Relaxed structures: TiO2

Superlattices of TiO2 and SnO2 were built with (100) interfaces. Each has n planes of Ti and then n of Sn, and n was varied. Each stands free: its atoms and lattice relaxed, so the two kinds of layer share one in-plane lattice. The two pure crystals are given unstrained, in the same structure.

TiO2 (Pbcn), relaxed in LAK (VASP):
{"group": "Pbcn", "cell": {"a": 4.576, "b": 5.558, "c": 4.95}, "sites": [["O", "8d", 0.2282, 0.1175, 0.0813], ["Ti", "4c", 0, 0.1729, 0.75]]}

TiO2 (Pbcn), relaxed in vdW-DF-cx (SIESTA):
{"group": "Pbcn", "cell": {"a": 4.541, "b": 5.511, "c": 4.896}, "sites": [["O", "8d", 0.2299, 0.1159, 0.0801], ["Ti", "4c", 0, 0.1766, 0.75]]}

TiSnO4 (P2/c), 1 + 1 superlattice, relaxed in r2SCAN (VASP):
{"group": "P2/c", "cell": {"a": 4.646, "b": 5.638, "c": 5.076, "beta": 90.95}, "sites": [["O", "4g", 0.236, 0.1185, 0.5923], ["O", "4g", 0.2786, 0.3931, 0.0693], ["Sn", "2e", 0, 0.1711, 0.25], ["Ti", "2f", 0.5, 0.34, 0.75]]}

TiSnO4 (P2/c), 1 + 1 superlattice, relaxed in PBEsol (VASP):
{"group": "P2/c", "cell": {"a": 4.645, "b": 5.636, "c": 5.065, "beta": 90.98}, "sites": [["O", "4g", 0.237, 0.1186, 0.5933], ["O", "4g", 0.2792, 0.3944, 0.0682], ["Sn", "2e", 0, 0.1725, 0.25], ["Ti", "2f", 0.5, 0.3398, 0.75]]}

TiSnO4 (P2/c), 1 + 1 superlattice, relaxed in LAK (VASP):
{"group": "P2/c", "cell": {"a": 4.671, "b": 5.679, "c": 5.112, "beta": 90.91}, "sites": [["O", "4g", 0.235, 0.1185, 0.5919], ["O", "4g", 0.2789, 0.3927, 0.07], ["Sn", "2e", 0, 0.1711, 0.25], ["Ti", "2f", 0.5, 0.3396, 0.75]]}

TiSnO4 (P2/c), 1 + 1 superlattice, relaxed in vdW-DF-cx (SIESTA):
{"group": "P2/c", "cell": {"a": 4.677, "b": 5.675, "c": 5.092, "beta": 91.24}, "sites": [["O", "4g", 0.2407, 0.1155, 0.5944], ["O", "4g", 0.2791, 0.4001, 0.0638], ["Sn", "2e", 0, 0.179, 0.25], ["Ti", "2f", 0.5, 0.3361, 0.75]]}

TiSnO4 (Pca21), 2 + 2 superlattice, relaxed in r2SCAN (VASP):
{"group": "Pca2_1", "cell": {"a": 5.633, "b": 9.289, "c": 5.075}, "sites": [["O", "4a", 0.1253, 0.9893, 0.9122], ["O", "4a", 0.1298, 0.2522, 0.5951], ["O", "4a", 0.1448, 0.7697, 0.5651], ["O", "4a", 0.1512, 0.4905, 0.928], ["Sn", "4a", 0.0751, 0.3689, 0.2535], ["Ti", "4a", 0.0881, 0.8813, 0.2459]]}

TiSnO4 (Pca21), 2 + 2 superlattice, relaxed in PBEsol (VASP):
{"group": "Pca2_1", "cell": {"a": 5.624, "b": 9.29, "c": 5.066}, "sites": [["O", "4a", 0.1247, 0.9892, 0.9111], ["O", "4a", 0.1297, 0.2516, 0.5961], ["O", "4a", 0.1458, 0.7707, 0.5633], ["O", "4a", 0.1551, 0.4918, 0.9305], ["Sn", "4a", 0.0729, 0.3685, 0.2534], ["Ti", "4a", 0.0875, 0.8819, 0.2455]]}

SnO2 (Pbcn), relaxed in r2SCAN (VASP):
{"group": "Pbcn", "cell": {"a": 4.739, "b": 5.753, "c": 5.248}, "sites": [["O", "8d", 0.2299, 0.1076, 0.0789], ["Sn", "4c", 0, 0.1652, 0.75]]}

SnO2 (Pbcn), relaxed in vdW-DF-cx (SIESTA):
{"group": "Pbcn", "cell": {"a": 4.85, "b": 5.767, "c": 5.293}, "sites": [["O", "8d", 0.2349, 0.0956, 0.0718], ["Sn", "4c", 0, 0.176, 0.75]]}
